Relaxed structures: LaScSi2O7

Biaxial strain was applied to LaScSi2O7 in the (001) plane. Positive strain is tensile. Indices refer to the conventional cell of the ordered crystal (C2). The atoms and the rest of the lattice relaxed, so that the only stress is the imposed one.

LaScSi2O7 (C2), -1% biaxial strain in the (001) plane, relaxed in PBE (VASP):
{"group": "C2", "cell": {"a": 6.902, "b": 8.805, "c": 4.768, "beta": 100.21}, "sites": [["La", "2a", 0, 0.7134, 0], ["O", "2b", 0, 0.941, 0.5], ["O", "4c", 0.1281, 0.5032, 0.2794], ["O", "4c", 0.1956, 0.1566, 0.238], ["O", "4c", 0.2296, 0.3582, 0.7821], ["Sc", "2a", 0, 0.3147, 0], ["Si", "4c", 0.2163, 0.9975, 0.4209]]}

LaScSi2O7 (C2), -2% biaxial strain in the (001) plane, relaxed in PBE (VASP):
{"group": "C2", "cell": {"a": 6.832, "b": 8.716, "c": 4.815, "beta": 99.89}, "sites": [["La", "2a", 0, 0.7151, 0], ["O", "2b", 0, 0.9398, 0.5], ["O", "4c", 0.1283, 0.5042, 0.2788], ["O", "4c", 0.1965, 0.157, 0.2385], ["O", "4c", 0.227, 0.3569, 0.7777], ["Sc", "2a", 0, 0.3138, 0], ["Si", "4c", 0.2182, 0.9976, 0.4232]]}

LaScSi2O7 (C2), -3% biaxial strain in the (001) plane, relaxed in PBE (VASP):
{"group": "C2", "cell": {"a": 6.763, "b": 8.627, "c": 4.861, "beta": 99.58}, "sites": [["La", "2a", 0, 0.7171, 0], ["O", "2b", 0, 0.9387, 0.5], ["O", "4c", 0.1286, 0.5053, 0.278], ["O", "4c", 0.1974, 0.1573, 0.239], ["O", "4c", 0.2242, 0.3554, 0.7731], ["Sc", "2a", 0, 0.313, 0], ["Si", "4c", 0.2202, 0.9977, 0.4254]]}

LaScSi2O7 (C2), -3% biaxial strain in the (001) plane, other dimensions held, relaxed in PBE (VASP):
{"group": "C2", "cell": {"a": 6.763, "b": 8.627, "c": 4.716, "beta": 100.22}, "sites": [["La", "2a", 0, 0.7203, 0], ["O", "2b", 0, 0.9374, 0.5], ["O", "4c", 0.1276, 0.5054, 0.2697], ["O", "4c", 0.1982, 0.1572, 0.2387], ["O", "4c", 0.2219, 0.354, 0.7684], ["Sc", "2a", 0, 0.3137, 0], ["Si", "4c", 0.2198, 0.9977, 0.4264]]}
